Pb3SnZn2Te6 (P3m1)

This crystal was built from Pb3SnHg2Te6 (P3m1; itself made from PbTe by substitution) by replacing Hg by Zn.

Structure relaxed by PBEsol in the program VASP. Also run on that structure: the hybrid HSE06 (VASP) and r2SCAN (GPAW). Relaxed separately: the machine-learned potential PET-OMat-S.

Computing times, on virtual CPUs of a shared Intel Xeon server
Method | k-points | One run
PBEsol (VASP) | 8×8×2 | not given
r2SCAN (GPAW) | 8×8×2 | 18 min on 8 CPUs
OFR2 (VASP) | 8×8×2 | not given
HSE06 (VASP) | 8×8×2 | not given
PET-OMat-S | n/a | under 1 s on 1 CPU
One run is the wall time to compute the 12-atom cell from scratch, at fixed geometry with those k-points, plus any analysis of its bands, orbitals and charges, which differs between methods. HSE06 (VASP) takes its exact exchange from every second k-point along each axis.

A machine-learned potential finds that this structure, once disturbed, distorts and gains at least 69 meV per atom. HSE06 tends to make a metal's bands too wide and its moments too large, so a GGA is often nearer to measurement. The density of states is a broadened average over interpolated bands, and can be 20% or more from the value at the Fermi level itself.

Method | Formation energy (eV/atom) | Volume per atom (Å³) | Density of states within 0.4 eV of E_F (states/eV per atom)
PBEsol | −0.256 | 29.18 | 0.22
HSE06 | n/a | n/a | 0.11
PET-OMat-S | −0.302 | 32.42 | n/a
r2SCAN | n/a | n/a | 0.17

It has no band gap in PBEsol. It has none in HSE06 either.

At 0 K, PET-OMat-S finds it unstable, with imaginary vibration at the zone centre (down to 25i cm⁻¹).

The crystal is trigonal (P3m1). Its primitive cell in POSCAR format:
Pb3SnZn2Te6
1.0
4.3289 0 0
-2.1645 3.7489 0
0 0 21.5778
Sn Te Zn Pb
1 6 2 3
Direct
0.3333 0.6667 0.9242
0 0 0.0091
0.3333 0.6667 0.1464
0.6667 0.3333 0.3314
0 0 0.5155
0.3333 0.6667 0.6526
0.6667 0.3333 0.8376
0.6667 0.3333 0.0826
0.6667 0.3333 0.5868
0 0 0.2425
0.3333 0.6667 0.4241
0 0 0.7472